Relaxed structures: TaNbWC3

In TaNbWC3, a fraction x of the Ta atoms was replaced by V. Every composition used one cell of 12 atoms with 2 of these sites, and the atoms and the lattice relaxed.

TaNbWC3 (Fmm2), relaxed in r2SCAN (our DFT code):
{"group": "Fmm2", "cell": {"a": 4.432, "b": 4.434, "c": 13.318}, "sites": [["C", "4a", 0, 0, 0.165], ["C", "4a", 0, 0, 0.502], ["C", "4a", 0, 0, 0.8327], ["Nb", "4a", 0, 0, 0.3368], ["Ta", "4a", 0, 0, 0.6671], ["W", "4a", 0, 0, 0.9964]]}

TaNbWC3 (Fmm2), relaxed in PBEsol (our DFT code):
{"group": "Fmm2", "cell": {"a": 4.409, "b": 4.41, "c": 13.232}, "sites": [["C", "4a", 0, 0, 0.1649], ["C", "4a", 0, 0, 0.5015], ["C", "4a", 0, 0, 0.8334], ["Nb", "4a", 0, 0, 0.3355], ["Ta", "4a", 0, 0, 0.6674], ["W", "4a", 0, 0, 0.9973]]}

TaNbWC3 (Fmm2), relaxed in BEEF-vdW (VASP):
{"group": "Fmm2", "cell": {"a": 4.445, "b": 4.447, "c": 13.35}, "sites": [["C", "4a", 0, 0, 0.165], ["C", "4a", 0, 0, 0.5017], ["C", "4a", 0, 0, 0.8331], ["Nb", "4a", 0, 0, 0.3361], ["Ta", "4a", 0, 0, 0.6675], ["W", "4a", 0, 0, 0.9965]]}

TaNbWC3 (Fmm2), relaxed in r2SCAN+rVV10 (our DFT code):
{"group": "Fmm2", "cell": {"a": 4.424, "b": 4.426, "c": 13.296}, "sites": [["C", "4a", 0, 0, 0.165], ["C", "4a", 0, 0, 0.502], ["C", "4a", 0, 0, 0.8328], ["Nb", "4a", 0, 0, 0.3366], ["Ta", "4a", 0, 0, 0.6672], ["W", "4a", 0, 0, 0.9965]]}

TaNbWC3 (Fmm2), relaxed in HSE06 (our DFT code):
{"group": "Fmm2", "cell": {"a": 4.411, "b": 4.413, "c": 13.253}, "sites": [["C", "4a", 0, 0, 0.1653], ["C", "4a", 0, 0, 0.5017], ["C", "4a", 0, 0, 0.8327], ["Nb", "4a", 0, 0, 0.337], ["Ta", "4a", 0, 0, 0.6669], ["W", "4a", 0, 0, 0.9964]]}

TaVNb2W2C6 (Amm2), unstable to distortion according to a learned potential, relaxed in PBEsol (our DFT code):
{"group": "Amm2", "cell": {"a": 4.367, "b": 4.369, "c": 13.084}, "sites": [["C", "2a", 0, 0, 0.1645], ["C", "2a", 0, 0, 0.5002], ["C", "2a", 0, 0, 0.8336], ["C", "2b", 0.5, 0, 0.005], ["C", "2b", 0.5, 0, 0.3309], ["C", "2b", 0.5, 0, 0.6646], ["Nb", "2a", 0, 0, 0.3315], ["Nb", "2b", 0.5, 0, 0.8331], ["Ta", "2a", 0, 0, 0.6667], ["V", "2b", 0.5, 0, 0.169], ["W", "2a", 0, 0, 0.0008], ["W", "2b", 0.5, 0, 0.5001]]}

TaVNb2W2C6 (Amm2), unstable to distortion according to a learned potential, relaxed in BEEF-vdW (VASP):
{"group": "Amm2", "cell": {"a": 4.405, "b": 4.406, "c": 13.199}, "sites": [["C", "2a", 0, 0, 0.1647], ["C", "2a", 0, 0, 0.5001], ["C", "2a", 0, 0, 0.8336], ["C", "2b", 0.5, 0, 0.0045], ["C", "2b", 0.5, 0, 0.3313], ["C", "2b", 0.5, 0, 0.6648], ["Nb", "2a", 0, 0, 0.3312], ["Nb", "2b", 0.5, 0, 0.8327], ["Ta", "2a", 0, 0, 0.6666], ["V", "2b", 0.5, 0, 0.1685], ["W", "2a", 0, 0, 0.0013], ["W", "2b", 0.5, 0, 0.5008]]}

TaVNb2W2C6 (Amm2), unstable to distortion according to a learned potential, relaxed in r2SCAN+rVV10 (our DFT code):
{"group": "Amm2", "cell": {"a": 4.384, "b": 4.386, "c": 13.147}, "sites": [["C", "2a", 0, 0, 0.1648], ["C", "2a", 0, 0, 0.5002], ["C", "2a", 0, 0, 0.8336], ["C", "2b", 0.5, 0, 0.0043], ["C", "2b", 0.5, 0, 0.3314], ["C", "2b", 0.5, 0, 0.665], ["Nb", "2a", 0, 0, 0.3312], ["Nb", "2b", 0.5, 0, 0.8326], ["Ta", "2a", 0, 0, 0.6661], ["V", "2b", 0.5, 0, 0.1673], ["W", "2a", 0, 0, 0.002], ["W", "2b", 0.5, 0, 0.5016]]}

TaVNb2W2C6 (Amm2), unstable to distortion according to a learned potential, relaxed in HSE06 (our DFT code):
{"group": "Amm2", "cell": {"a": 4.368, "b": 4.369, "c": 13.095}, "sites": [["C", "2a", 0, 0, 0.1652], ["C", "2a", 0, 0, 0.5], ["C", "2a", 0, 0, 0.8337], ["C", "2b", 0.5, 0, 0.0043], ["C", "2b", 0.5, 0, 0.3308], ["C", "2b", 0.5, 0, 0.6656], ["Nb", "2a", 0, 0, 0.3313], ["Nb", "2b", 0.5, 0, 0.8329], ["Ta", "2a", 0, 0, 0.6659], ["V", "2b", 0.5, 0, 0.1659], ["W", "2a", 0, 0, 0.0023], ["W", "2b", 0.5, 0, 0.502]]}

VNbWC3 (started in I4mm), relaxed in PBEsol (our DFT code):
{"group": "Fmm2", "cell": {"a": 4.325, "b": 4.326, "c": 12.943}, "sites": [["C", "4a", 0, 0, 0.1648], ["C", "4a", 0, 0, 0.5036], ["C", "4a", 0, 0, 0.8314], ["Nb", "4a", 0, 0, 0.3282], ["V", "4a", 0, 0, 0.6666], ["W", "4a", 0, 0, 0.0056]]}

VNbWC3 (I4mm), relaxed in r2SCAN+rVV10 (our DFT code):
{"group": "I4mm", "cell": {"a": 3.071, "c": 13.037}, "sites": [["C", "2a", 0, 0, 0.1679], ["C", "2a", 0, 0, 0.497], ["C", "2a", 0, 0, 0.835], ["Nb", "2a", 0, 0, 0.6736], ["V", "2a", 0, 0, 0.3347], ["W", "2a", 0, 0, 0.9918]]}
